Relaxed structures: Cs2AgPbCl6

One point defect at a time was put into Cs2AgPbCl6: Ag-on-Cl antisite; Pb vacancy; Ag-on-Pb antisite. The perfect cell has 40 atoms. Its lattice was held, and the atoms relaxed.

Cs2AgPbCl6 (I4/m), relaxed in r2SCAN:
{"group": "I4/m", "cell": {"a": 7.583, "c": 10.725}, "sites": [["Ag", "2a", 0, 0, 0], ["Cl", "4e", 0, 0, 0.2446], ["Cl", "8h", 0.2444, 0.2447, 0], ["Cs", "4d", 0, 0.5, 0.25], ["Pb", "2b", 0, 0, 0.5]]}

Cs2AgPbCl6 (started in I4/m), relaxed in r2SCAN+rVV10:
{"group": "Fm-3m", "cell": {"a": 10.64}, "sites": [["Ag", "4a", 0, 0, 0], ["Cl", "24e", 0, 0, 0.2442], ["Cs", "8c", 0.25, 0.25, 0.25], ["Pb", "4b", 0, 0, 0.5]]}

A neutral Ag-on-Cl antisite in Cs2AgPbCl6 (I4/m), 40-atom cell, relaxed in r2SCAN:
40
Lattice="0 0 10.7249 7.5835 7.5835 0 -7.5835 7.5835 0" pbc="T T T"
Cl -1.832 1.843 0.079
Pb -3.769 3.771 0.078
Cl -1.795 5.786 0.069
Ag 0.149 7.436 0.143
Ag -7.581 7.583 0.106
Cl -5.721 9.401 0.125
Cl 1.813 9.37 0.098
Cl -1.824 13.314 0.125
Cl 1.849 13.313 0.116
Pb 3.764 3.82 0.236
Cl -1.768 9.365 0.203
Cl 1.853 5.722 0.844
Cl -7.564 7.565 2.724
Cs -0.071 3.557 2.813
Cl -3.768 3.785 2.816
Cs -3.964 7.468 2.754
Cs 4.022 7.657 2.809
Cs 0.116 11.549 2.754
Cl -3.359 10.943 2.999
Cl 1.952 5.629 4.829
Pb 0.065 7.517 5.155
Cl 1.919 9.546 5.337
Cl -1.964 5.663 5.364
Ag 3.792 11.373 5.431
Cl 1.932 13.231 5.416
Pb -0.013 0.012 5.452
Cl -1.942 1.942 5.468
Cl -5.602 9.503 5.506
Cl -1.921 13.187 5.506
Ag -3.756 11.339 5.57
Cl -1.836 9.418 6.363
Cl 0.562 7.033 7.778
Cl 3.771 11.377 8.037
Cs -0.055 3.639 8.109
Cs -4.182 7.397 8.107
Cs 3.952 7.64 8.113
Cs 0.175 11.767 8.11
Cl -0.043 0.046 8.207
Cl 3.532 4.053 8.172
Ag -1.109 8.689 8.676

A neutral Ag-on-Cl antisite in Cs2AgPbCl6 (I4/m), 40-atom cell, relaxed in PBEsol:
40
Lattice="0 0 10.5995 7.4947 7.4947 0 -7.4947 7.4947 0" pbc="T T T"
Cl -1.802 1.815 0.065
Pb -3.726 3.727 0.064
Cl -1.76 5.719 0.072
Ag -7.492 7.494 0.097
Cl 1.794 9.242 0.112
Cl -5.661 9.285 0.118
Cl -1.799 13.168 0.118
Cl 1.819 13.164 0.099
Pb 3.722 3.773 0.24
Ag 0.163 7.333 0.159
Cl -1.737 9.249 0.213
Cl 1.828 5.656 0.907
Cs -3.944 7.375 2.696
Cl -7.484 7.484 2.671
Cs 0.122 11.439 2.695
Cs -0.09 3.514 2.785
Cl -3.725 3.748 2.778
Cs 3.975 7.587 2.779
Cl -3.279 10.775 2.986
Cl 1.939 5.553 4.752
Pb 0.067 7.426 5.138
Cl 1.891 9.46 5.22
Cl -1.966 5.601 5.255
Cl 1.912 13.073 5.34
Pb -0.017 0.017 5.381
Cl -5.527 9.405 5.445
Cl 5.558 9.43 5.407
Ag 3.739 11.247 5.352
Cl -1.912 13.023 5.447
Ag -3.713 11.207 5.509
Cl -1.819 9.312 6.351
Cl 0.586 6.923 7.733
Cl 3.718 11.248 7.916
Cs -0.055 3.576 8.014
Cs -4.142 7.306 7.998
Cs 3.929 7.551 8.021
Cs 0.173 11.642 8.002
Cl -0.039 0.043 8.117
Cl 3.459 4.038 8.07
Ag -1.073 8.565 8.599

A neutral Ag-on-Cl antisite in Cs2AgPbCl6 (I4/m), 40-atom cell, relaxed in r2SCAN+rVV10:
40
Lattice="0 0 10.6397 7.5234 7.5234 0 -7.5234 7.5234 0" pbc="T T T"
Cl -1.816 1.824 0.082
Pb -3.74 3.741 0.09
Cl -1.785 5.74 0.081
Ag 0.136 7.389 0.148
Ag -7.518 7.519 0.108
Cl -5.675 9.323 0.125
Cl 1.795 9.301 0.1
Cl -1.805 13.206 0.125
Cl 1.836 13.207 0.131
Pb 3.735 3.789 0.23
Cl -1.756 9.29 0.187
Cl 1.834 5.683 0.831
Cl -7.497 7.498 2.704
Cs -0.073 3.524 2.791
Cl -3.737 3.749 2.813
Cs -3.917 7.405 2.753
Cs 3.997 7.599 2.788
Cs 0.119 11.442 2.753
Cl -3.326 10.85 2.97
Cl 1.94 5.582 4.766
Pb 0.052 7.47 5.025
Cl 1.897 9.466 5.347
Pb -0.012 0.012 5.415
Cl -1.931 1.931 5.432
Ag -3.761 3.76 5.404
Cl -5.602 5.6 5.383
Cl -1.944 5.626 5.364
Cl -5.558 9.432 5.461
Ag -3.728 11.251 5.52
Cl -1.909 13.082 5.461
Cl -1.826 9.348 6.261
Cl 0.556 6.975 7.666
Cs -0.059 3.621 8.046
Cs 3.907 7.584 8.047
Cl 3.745 11.29 7.988
Cl -0.044 0.045 8.149
Cl 3.508 4.017 8.1
Cs -4.14 7.345 8.053
Cs 0.172 11.663 8.054
Ag -1.095 8.616 8.572

A neutral Pb vacancy in Cs2AgPbCl6 (I4/m), 40-atom cell, relaxed in r2SCAN:
{"group": "P4/m", "cell": {"a": 10.725, "c": 10.725}, "sites": [["Ag", "1a", 0, 0, 0], ["Ag", "1c", 0.5, 0.5, 0], ["Ag", "2f", 0, 0.5, 0.5], ["Cl", "2g", 0, 0, 0.2487], ["Cl", "2h", 0.5, 0.5, 0.224], ["Cl", "4i", 0, 0.5, 0.2461], ["Cl", "4j", 0.0001, 0.2487, 0], ["Cl", "4j", 0.2461, 0.5001, 0], ["Cl", "4k", 0, 0.7539, 0.5], ["Cl", "4k", 0.224, 0.5, 0.5], ["Cs", "8l", 0.2611, 0.2611, 0.2611], ["Pb", "1b", 0, 0, 0.5], ["Pb", "2e", 0, 0.5, 0]]}

A neutral Pb vacancy in Cs2AgPbCl6 (I4/m), 40-atom cell, relaxed in PBEsol:
{"group": "P4/m", "cell": {"a": 10.599, "c": 10.599}, "sites": [["Ag", "1a", 0, 0, 0], ["Ag", "1c", 0.5, 0.5, 0], ["Ag", "2f", 0, 0.5, 0.5], ["Cl", "2g", 0, 0, 0.2457], ["Cl", "2h", 0.5, 0.5, 0.2242], ["Cl", "4i", 0, 0.5, 0.2497], ["Cl", "4j", 0.0002, 0.7543, 0], ["Cl", "4j", 0.2497, 0.4999, 0], ["Cl", "4k", 0, 0.2497, 0.5], ["Cl", "4k", 0.2242, 0.5, 0.5], ["Cs", "8l", 0.2607, 0.7393, 0.2607], ["Pb", "1b", 0, 0, 0.5], ["Pb", "2e", 0, 0.5, 0]]}

A neutral Pb vacancy in Cs2AgPbCl6 (I4/m), 40-atom cell, relaxed in r2SCAN+rVV10:
{"group": "P4/m", "cell": {"a": 10.64, "c": 10.64}, "sites": [["Ag", "1a", 0, 0, 0], ["Ag", "1c", 0.5, 0.5, 0], ["Ag", "2f", 0, 0.5, 0.5], ["Cl", "2g", 0, 0, 0.2479], ["Cl", "2h", 0.5, 0.5, 0.2263], ["Cl", "4i", 0, 0.5, 0.2474], ["Cl", "4j", 0.0001, 0.2479, 0], ["Cl", "4j", 0.2474, 0.5001, 0], ["Cl", "4k", 0, 0.7526, 0.5], ["Cl", "4k", 0.2263, 0.5, 0.5], ["Cs", "8l", 0.2607, 0.2607, 0.2607], ["Pb", "1b", 0, 0, 0.5], ["Pb", "2e", 0, 0.5, 0]]}

A neutral Ag-on-Pb antisite in Cs2AgPbCl6 (I4/m), 40-atom cell, relaxed in r2SCAN:
{"group": "P4/m", "cell": {"a": 10.725, "c": 10.725}, "sites": [["Ag", "1a", 0, 0, 0], ["Ag", "1c", 0.5, 0.5, 0], ["Ag", "1d", 0.5, 0.5, 0.5], ["Ag", "2f", 0, 0.5, 0.5], ["Cl", "2g", 0, 0, 0.2528], ["Cl", "2h", 0.5, 0.5, 0.2711], ["Cl", "4i", 0, 0.5, 0.2569], ["Cl", "4j", 0.0001, 0.7569, 0], ["Cl", "4j", 0.2594, 0.4999, 0], ["Cl", "4k", 0, 0.247, 0.5], ["Cl", "4k", 0.2382, 0.5, 0.5], ["Cs", "8l", 0.2578, 0.7422, 0.2557], ["Pb", "1b", 0, 0, 0.5], ["Pb", "2e", 0, 0.5, 0]]}

A neutral Ag-on-Pb antisite in Cs2AgPbCl6 (I4/m), 40-atom cell, relaxed in PBEsol:
{"group": "P4/m", "cell": {"a": 10.599, "c": 10.599}, "sites": [["Ag", "1a", 0, 0, 0], ["Ag", "1c", 0.5, 0.5, 0], ["Ag", "1d", 0.5, 0.5, 0.5], ["Ag", "2f", 0, 0.5, 0.5], ["Cl", "2g", 0, 0, 0.2458], ["Cl", "2h", 0.5, 0.5, 0.2715], ["Cl", "4i", 0, 0.5, 0.257], ["Cl", "4j", 0.0002, 0.2433, 0], ["Cl", "4j", 0.2609, 0.5002, 0], ["Cl", "4k", 0, 0.7453, 0.5], ["Cl", "4k", 0.2414, 0.5, 0.5], ["Cs", "8l", 0.257, 0.257, 0.2577], ["Pb", "1b", 0, 0, 0.5], ["Pb", "2e", 0, 0.5, 0]]}

A neutral Ag-on-Pb antisite in Cs2AgPbCl6 (I4/m), 40-atom cell, relaxed in r2SCAN+rVV10:
{"group": "P4/mmm", "cell": {"a": 10.64, "c": 10.64}, "sites": [["Ag", "1a", 0, 0, 0], ["Ag", "1c", 0.5, 0.5, 0], ["Ag", "1d", 0.5, 0.5, 0.5], ["Ag", "2e", 0, 0.5, 0.5], ["Cl", "2g", 0, 0, 0.249], ["Cl", "2h", 0.5, 0.5, 0.2667], ["Cl", "4i", 0, 0.5, 0.2564], ["Cl", "4l", 0, 0.244, 0], ["Cl", "4m", 0, 0.2514, 0.5], ["Cl", "4n", 0.2586, 0.5, 0], ["Cl", "4o", 0.2427, 0.5, 0.5], ["Cs", "8r", 0.2571, 0.2571, 0.2563], ["Pb", "1b", 0, 0, 0.5], ["Pb", "2f", 0, 0.5, 0]]}
